Tetragonal Li2Ba2H3F3 from first principles

The starting structure is that of LiBaF3 (Pm-3m), with half of the F replaced by H in one ordered arrangement.

Method
We optimised the atoms and lattice with plane-wave PBEsol in VASP, keeping the symmetry. We then ran the hybrid HSE06@PBE (GPAW) and r2SCAN (GPAW) on the result. For comparison we relaxed it with the machine-learned potential PET-MAD-S 1.6.

Computing times, on virtual CPUs of a shared server
Method | k-points | One run
PBEsol (VASP) | 6×6×3 | not given
r2SCAN (GPAW) | 6×6×3 | 3.2 min on 2 CPUs
HSE06@PBE (GPAW) | 4×4×2 | 84 s on 2 CPUs
PET-MAD-S 1.6 | n/a | under 1 s on 1 CPU
One run is the wall time to compute the 10-atom cell from scratch, at fixed geometry with those k-points, plus any analysis of its bands, orbitals and charges, which differs between methods.

In PBEsol, the valence edge lies off the points of symmetry and was only roughly located, which at times puts the hole mass 10% or more off.

Structure
data_Li2Ba2H3F3
_symmetry_space_group_name_H-M 'P-4m2'
_symmetry_Int_Tables_number 115
_cell_length_a 3.951
_cell_length_b 3.951
_cell_length_c 7.875
_cell_angle_alpha 90
_cell_angle_beta 90
_cell_angle_gamma 90
loop_
_atom_site_label
_atom_site_fract_x
_atom_site_fract_y
_atom_site_fract_z
H1 0.5 0 0.2569
H2 0.5 0.5 0.5
Li1 0.5 0.5 0.2494
F1 0.5 0.5 0
F2 0 0.5 0.2468
Ba1 0 0 0
Ba2 0 0 0.5

Li has 3 F at 1.96 to 1.98 and 3 H at 1.97 to 1.98 Å.

Properties
Property | Method and value
Band gap (eV) | PBEsol gives 3.76, HSE06@PBE gives 5.03, r2SCAN gives 4.35
Formation energy (eV/atom) | PBEsol gives −2.043, PET-MAD-S 1.6 gives −2.217
Volume per atom (Å³) | PBEsol gives 12.29, PET-MAD-S 1.6 gives 12.57
Bulk modulus (GPa) | PET-MAD-S 1.6 gives 50
Harmonic-mean electron mass (m_e) | PBEsol gives 0.959, r2SCAN gives 0.912
Harmonic-mean hole mass (m_e) | PBEsol gives 1.45, r2SCAN gives 1.57

In PBEsol the gap is indirect; the valence edge is mainly H s; the conduction edge is mainly Ba d.

Stability
At 0 K, PET-MAD-S 1.6 finds no imaginary vibration in a supercell of 40 atoms.